Crystal record: Zn3GeO4 (R3m)

This crystal was modelled from Sn3GeO4 (Cm; itself made from SnO by substitution) by replacing Sn by Zn.

Method
We optimised the atoms and lattice with plane-wave rVV10 in our DFT code, keeping the symmetry. We then ran rSCAN (VASP) and PBE (VASP) on the result.

Computing times, on virtual CPUs of a shared Intel Xeon (Granite Rapids) server
Method | k-points | One run
rVV10 (our DFT code) | 11×11×3 | 75 s on 2 CPUs
PBE (VASP) | 11×11×3 | not given
rSCAN (VASP) | 11×11×3 | not given
One run is the wall time to compute the 8-atom cell from scratch, at fixed geometry with those k-points, plus any analysis of its bands, orbitals and charges, which differs between methods.

An atom moved by 1.1 Å as the cell relaxed, so its bonds may not be those that it was built with. The cell's proportions changed by 67% as it relaxed. The geometry comes from the rVV10 functional, which tends to make lattice constants too large, by up to about 3%.

Structure
The crystal is trigonal (R3m). Its primitive cell in extended XYZ format, in Å:
8
Lattice="2.9053 -1.6995 -0.4729 2.9053 1.6995 -0.4729 -2.2166 0 10.8085" pbc="T T T"
O 2.509 0 -0.11
O 1.4 0 5.29
O 0.844 0 1.877
O 3.75 0 7.515
Ge 2.833 0 1.881
Zn -1.736 0 10.452
Zn 3.239 0 4.373
Zn 1.723 0 7.274

Properties
Property | Method and value
Band gap (eV) | rVV10 gives 0.06, rSCAN gives 0.54, PBE gives 0.18
Formation energy (eV/atom) | rVV10 gives −1.388
Volume per atom (Å³) | rVV10 gives 12.90